Relaxed structures: Ca2Pd4SnSi3

In Ca2Pd4SnSi3, one Sn atom in 4 was replaced by As or In. All runs used one cell of 40 atoms, in which the atoms and the lattice relaxed.

Ca2Pd4SnSi3 (P-4m2), relaxed in r2SCAN+rVV10:
{"group": "P-4m2", "cell": {"a": 4.21, "c": 10.363}, "sites": [["Ca", "2g", 0, 0.5, 0.2414], ["Pd", "1a", 0, 0, 0], ["Pd", "1b", 0.5, 0.5, 0], ["Pd", "2g", 0, 0.5, 0.6506], ["Si", "1d", 0, 0, 0.5], ["Si", "2g", 0, 0.5, 0.8805], ["Sn", "1c", 0.5, 0.5, 0.5]]}

Ca2Pd4SnSi3 (P-4m2), relaxed in HSE06:
{"group": "P-4m2", "cell": {"a": 4.229, "c": 10.386}, "sites": [["Ca", "2g", 0, 0.5, 0.2418], ["Pd", "1a", 0, 0, 0], ["Pd", "1b", 0.5, 0.5, 0], ["Pd", "2g", 0, 0.5, 0.6523], ["Si", "1d", 0, 0, 0.5], ["Si", "2g", 0, 0.5, 0.8832], ["Sn", "1c", 0.5, 0.5, 0.5]]}

Ca2Pd4SnSi3 (P-4m2), relaxed in HSE12:
{"group": "P-4m2", "cell": {"a": 4.22, "c": 10.397}, "sites": [["Ca", "2g", 0, 0.5, 0.2421], ["Pd", "1a", 0, 0, 0], ["Pd", "1b", 0.5, 0.5, 0], ["Pd", "2g", 0, 0.5, 0.653], ["Si", "1d", 0, 0, 0.5], ["Si", "2g", 0, 0.5, 0.8837], ["Sn", "1c", 0.5, 0.5, 0.5]]}

As substituting for Sn in Ca2Pd4SnSi3 (P-4m2), 1 in 4, relaxed in r2SCAN:
{"group": "I-4m2", "cell": {"a": 8.469, "c": 20.561}, "sites": [["As", "2c", 0, 0.5, 0.25], ["Ca", "8i", 0, 0.2486, 0.8793], ["Ca", "8i", 0, 0.2527, 0.377], ["Pd", "2a", 0, 0, 0], ["Pd", "2b", 0, 0, 0.5], ["Pd", "4f", 0, 0.5, 0.0016], ["Pd", "8g", 0.2493, 0.2493, 0], ["Pd", "8i", 0, 0.2498, 0.6743], ["Pd", "8i", 0, 0.2571, 0.1784], ["Si", "8h", 0.2483, 0.2517, 0.75], ["Si", "8i", 0, 0.2485, 0.0611], ["Si", "8i", 0, 0.2509, 0.5586], ["Sn", "2d", 0, 0.5, 0.75], ["Sn", "4e", 0, 0, 0.2493]]}

As substituting for Sn in Ca2Pd4SnSi3 (P-4m2), 1 in 4, relaxed in PBEsol:
{"group": "I-4m2", "cell": {"a": 8.404, "c": 20.481}, "sites": [["As", "2c", 0, 0.5, 0.25], ["Ca", "8i", 0, 0.2487, 0.8793], ["Ca", "8i", 0, 0.2519, 0.3774], ["Pd", "2a", 0, 0, 0], ["Pd", "2b", 0, 0, 0.5], ["Pd", "4f", 0, 0.5, 0.0014], ["Pd", "8g", 0.2495, 0.2495, 0], ["Pd", "8i", 0, 0.2494, 0.6746], ["Pd", "8i", 0, 0.2583, 0.1781], ["Si", "8h", 0.2493, 0.2507, 0.75], ["Si", "8i", 0, 0.2485, 0.0613], ["Si", "8i", 0, 0.251, 0.5591], ["Sn", "2d", 0, 0.5, 0.75], ["Sn", "4e", 0, 0, 0.2488]]}

As substituting for Sn in Ca2Pd4SnSi3 (P-4m2), 1 in 4, relaxed in r2SCAN+rVV10:
{"group": "I-4m2", "cell": {"a": 8.435, "c": 20.511}, "sites": [["As", "2c", 0, 0.5, 0.25], ["Ca", "8i", 0, 0.2487, 0.8792], ["Ca", "8i", 0, 0.2525, 0.377], ["Pd", "2a", 0, 0, 0], ["Pd", "2b", 0, 0, 0.5], ["Pd", "4f", 0, 0.5, 0.0016], ["Pd", "8g", 0.2494, 0.2494, 0], ["Pd", "8i", 0, 0.2497, 0.6744], ["Pd", "8i", 0, 0.2574, 0.1785], ["Si", "8h", 0.2482, 0.2518, 0.75], ["Si", "8i", 0, 0.2484, 0.0614], ["Si", "8i", 0, 0.251, 0.5589], ["Sn", "2d", 0, 0.5, 0.75], ["Sn", "4e", 0, 0, 0.2492]]}

As substituting for Sn in Ca2Pd4SnSi3 (P-4m2), 1 in 4, relaxed in HSE06:
{"group": "I-4m2", "cell": {"a": 8.467, "c": 20.589}, "sites": [["As", "2c", 0, 0.5, 0.25], ["Ca", "8i", 0, 0.2487, 0.879], ["Ca", "8i", 0, 0.253, 0.3768], ["Pd", "2a", 0, 0, 0], ["Pd", "2b", 0, 0, 0.5], ["Pd", "4f", 0, 0.5, 0.0017], ["Pd", "8g", 0.2494, 0.2494, 0], ["Pd", "8i", 0, 0.2496, 0.6733], ["Pd", "8i", 0, 0.2571, 0.1774], ["Si", "8h", 0.2486, 0.2514, 0.75], ["Si", "8i", 0, 0.2483, 0.0601], ["Si", "8i", 0, 0.2512, 0.5575], ["Sn", "2d", 0, 0.5, 0.75], ["Sn", "4e", 0, 0, 0.2492]]}

As substituting for Sn in Ca2Pd4SnSi3 (P-4m2), 1 in 4, relaxed in HSE12:
{"group": "I-4m2", "cell": {"a": 8.454, "c": 20.587}, "sites": [["As", "2c", 0, 0.5, 0.25], ["Ca", "8i", 0, 0.2488, 0.8789], ["Ca", "8i", 0, 0.2532, 0.3766], ["Pd", "2a", 0, 0, 0], ["Pd", "2b", 0, 0, 0.5], ["Pd", "4f", 0, 0.5, 0.0017], ["Pd", "8g", 0.2495, 0.2495, 0], ["Pd", "8i", 0, 0.2494, 0.673], ["Pd", "8i", 0, 0.257, 0.1772], ["Si", "8h", 0.2484, 0.2516, 0.75], ["Si", "8i", 0, 0.2481, 0.0598], ["Si", "8i", 0, 0.2513, 0.5573], ["Sn", "2d", 0, 0.5, 0.75], ["Sn", "4e", 0, 0, 0.2492]]}

In substituting for Sn in Ca2Pd4SnSi3 (P-4m2), 1 in 4, relaxed in r2SCAN:
{"group": "I-4m2", "cell": {"a": 8.446, "c": 20.805}, "sites": [["Ca", "8i", 0, 0.2503, 0.3791], ["Ca", "8i", 0, 0.2506, 0.8791], ["In", "2c", 0, 0.5, 0.25], ["Pd", "2a", 0, 0, 0], ["Pd", "2b", 0, 0, 0.5], ["Pd", "4f", 0, 0.5, 0.5003], ["Pd", "8g", 0.2499, 0.2499, 0], ["Pd", "8i", 0, 0.2482, 0.1739], ["Pd", "8i", 0, 0.2503, 0.6745], ["Si", "8h", 0.2481, 0.2519, 0.25], ["Si", "8i", 0, 0.2496, 0.5597], ["Si", "8i", 0, 0.2506, 0.0595], ["Sn", "2d", 0, 0.5, 0.75], ["Sn", "4e", 0, 0, 0.2504]]}

In substituting for Sn in Ca2Pd4SnSi3 (P-4m2), 1 in 4, relaxed in PBEsol:
{"group": "I-4m2", "cell": {"a": 8.384, "c": 20.714}, "sites": [["Ca", "8i", 0, 0.2505, 0.3791], ["Ca", "8i", 0, 0.2505, 0.8792], ["In", "2c", 0, 0.5, 0.25], ["Pd", "2a", 0, 0, 0], ["Pd", "2b", 0, 0, 0.5], ["Pd", "4f", 0, 0.5, 0.5004], ["Pd", "8g", 0.25, 0.25, 0], ["Pd", "8i", 0, 0.2482, 0.174], ["Pd", "8i", 0, 0.2502, 0.6747], ["Si", "8h", 0.2481, 0.2519, 0.25], ["Si", "8i", 0, 0.2495, 0.5602], ["Si", "8i", 0, 0.2506, 0.0598], ["Sn", "2d", 0, 0.5, 0.75], ["Sn", "4e", 0, 0, 0.2504]]}

In substituting for Sn in Ca2Pd4SnSi3 (P-4m2), 1 in 4, relaxed in r2SCAN+rVV10:
{"group": "I-4m2", "cell": {"a": 8.409, "c": 20.767}, "sites": [["Ca", "8i", 0, 0.2503, 0.379], ["Ca", "8i", 0, 0.2505, 0.8791], ["In", "2c", 0, 0.5, 0.25], ["Pd", "2a", 0, 0, 0], ["Pd", "2b", 0, 0, 0.5], ["Pd", "4f", 0, 0.5, 0.5004], ["Pd", "8g", 0.25, 0.25, 0], ["Pd", "8i", 0, 0.2482, 0.1739], ["Pd", "8i", 0, 0.2503, 0.6746], ["Si", "8h", 0.2481, 0.2519, 0.25], ["Si", "8i", 0, 0.2495, 0.56], ["Si", "8i", 0, 0.2506, 0.0598], ["Sn", "2d", 0, 0.5, 0.75], ["Sn", "4e", 0, 0, 0.2504]]}

In substituting for Sn in Ca2Pd4SnSi3 (P-4m2), 1 in 4, relaxed in HSE06:
{"group": "I-4m2", "cell": {"a": 8.451, "c": 20.806}, "sites": [["Ca", "8i", 0, 0.2503, 0.3789], ["Ca", "8i", 0, 0.2506, 0.8788], ["In", "2c", 0, 0.5, 0.25], ["Pd", "2a", 0, 0, 0], ["Pd", "2b", 0, 0, 0.5], ["Pd", "4f", 0, 0.5, 0.5004], ["Pd", "8g", 0.2497, 0.2497, 0], ["Pd", "8i", 0, 0.2476, 0.1729], ["Pd", "8i", 0, 0.2504, 0.6735], ["Si", "8h", 0.2483, 0.2517, 0.25], ["Si", "8i", 0, 0.2495, 0.5585], ["Si", "8i", 0, 0.2507, 0.0584], ["Sn", "2d", 0, 0.5, 0.75], ["Sn", "4e", 0, 0, 0.2506]]}

In substituting for Sn in Ca2Pd4SnSi3 (P-4m2), 1 in 4, relaxed in HSE12:
{"group": "I-4m2", "cell": {"a": 8.437, "c": 20.808}, "sites": [["Ca", "8i", 0, 0.2502, 0.3787], ["Ca", "8i", 0, 0.2507, 0.8787], ["In", "2c", 0, 0.5, 0.25], ["Pd", "2a", 0, 0, 0], ["Pd", "2b", 0, 0, 0.5], ["Pd", "4f", 0, 0.5, 0.5004], ["Pd", "8g", 0.2497, 0.2497, 0], ["Pd", "8i", 0, 0.2474, 0.1726], ["Pd", "8i", 0, 0.2504, 0.6732], ["Si", "8h", 0.2483, 0.2517, 0.25], ["Si", "8i", 0, 0.2495, 0.5582], ["Si", "8i", 0, 0.2507, 0.0581], ["Sn", "2d", 0, 0.5, 0.75], ["Sn", "4e", 0, 0, 0.2506]]}
